Relaxed structures: Cd3Se2S

In Cd3Se2S, a fraction x of the Cd atoms was replaced by Mg. Every composition used one cell of 12 atoms with 6 of these sites, and the atoms and the lattice relaxed.

Cd3Se2S (Cmc21), relaxed in LDA (SIESTA):
{"group": "Cmc2_1", "cell": {"a": 12.618, "b": 7.283, "c": 6.862}, "sites": [["Cd", "4a", 0, 0.3436, 0.4884], ["Cd", "8b", 0.1611, 0.1727, 0.0049], ["S", "4a", 0, 0.3375, 0.1235], ["Se", "8b", 0.165, 0.168, 0.6237]]}

MgCd2Se2S (P21), relaxed in PBEsol (VASP):
{"group": "P2_1", "cell": {"a": 7.282, "b": 6.857, "c": 7.293, "beta": 119.93}, "sites": [["Cd", "2a", 0.1759, 0.5046, 0.007], ["Cd", "2a", 0.4969, 0.4891, 0.6565], ["Mg", "2a", 0.1776, 0.0053, 0.665], ["S", "2a", 0.4942, 0.1195, 0.6637], ["Se", "2a", 0.1616, 0.6307, 0.6587], ["Se", "2a", 0.171, 0.1198, 0.9968]]}

MgCd2Se2S (P21), relaxed in LDA (SIESTA):
{"group": "P2_1", "cell": {"a": 7.227, "b": 6.807, "c": 7.236, "beta": 119.91}, "sites": [["Cd", "2a", 0.1768, 0.5047, 0.0081], ["Cd", "2a", 0.497, 0.4885, 0.6554], ["Mg", "2a", 0.1784, 0.0053, 0.6657], ["S", "2a", 0.4958, 0.1204, 0.6637], ["Se", "2a", 0.1624, 0.6298, 0.6594], ["Se", "2a", 0.1713, 0.1202, 0.9983]]}

Mg2CdSe2S (Cmc21), relaxed in PBEsol (VASP):
{"group": "Cmc2_1", "cell": {"a": 12.526, "b": 7.24, "c": 6.772}, "sites": [["Cd", "4a", 0, 0.1607, 0.4893], ["Mg", "8b", 0.1618, 0.3276, 0.006], ["S", "4a", 0, 0.1692, 0.1146], ["Se", "8b", 0.1686, 0.3364, 0.6265]]}

Mg2CdSe2S (Cmc21), relaxed in LDA (SIESTA):
{"group": "Cmc2_1", "cell": {"a": 12.469, "b": 7.202, "c": 6.731}, "sites": [["Cd", "4a", 0, 0.1596, 0.4887], ["Mg", "8b", 0.1617, 0.3271, 0.0063], ["S", "4a", 0, 0.1677, 0.1158], ["Se", "8b", 0.168, 0.3359, 0.626]]}

Mg5CdSe4S2 (Cm), relaxed in PBEsol (VASP):
{"group": "Cm", "cell": {"a": 7.215, "b": 12.498, "c": 6.714, "beta": 90.03}, "sites": [["Cd", "2a", 0.0095, 0, 0.0107], ["Mg", "2a", 0.3244, 0, 0.5102], ["Mg", "4b", 0.3384, 0.338, 0.4916], ["Mg", "4b", 0.4944, 0.1608, 0.9945], ["S", "2a", 0.004, 0, 0.389], ["S", "2a", 0.3373, 0, 0.8755], ["Se", "4b", 0.3314, 0.3313, 0.875], ["Se", "4b", 0.4982, 0.1647, 0.3773]]}

Mg5CdSe4S2 (Cm), relaxed in LDA (SIESTA):
{"group": "Cm", "cell": {"a": 7.187, "b": 12.461, "c": 6.677, "beta": 90.0}, "sites": [["Cd", "2a", 0.489, 0.5, 0.0115], ["Mg", "2a", 0.1764, 0.5, 0.5099], ["Mg", "4b", 0.0055, 0.339, 0.9941], ["Mg", "4b", 0.1619, 0.1618, 0.4911], ["S", "2a", 0.1636, 0.5, 0.876], ["S", "2a", 0.4964, 0.5, 0.3877], ["Se", "4b", 0.0023, 0.3353, 0.3778], ["Se", "4b", 0.1676, 0.1679, 0.8755]]}

Mg3Se2S (Cmc21), relaxed in r2SCAN (VASP):
{"group": "Cmc2_1", "cell": {"a": 12.46, "b": 7.185, "c": 6.68}, "sites": [["Mg", "4a", 0, 0.3445, 0.4898], ["Mg", "8b", 0.1612, 0.1721, 0.0071], ["S", "4a", 0, 0.3369, 0.1216], ["Se", "8b", 0.1648, 0.1689, 0.6217]]}

Mg3Se2S (Cmc21), relaxed in LDA (SIESTA):
{"group": "Cmc2_1", "cell": {"a": 12.451, "b": 7.177, "c": 6.621}, "sites": [["Mg", "4a", 0, 0.345, 0.0099], ["Mg", "8b", 0.1611, 0.1719, 0.4915], ["S", "4a", 0, 0.3367, 0.3795], ["Se", "8b", 0.1647, 0.1694, 0.8793]]}
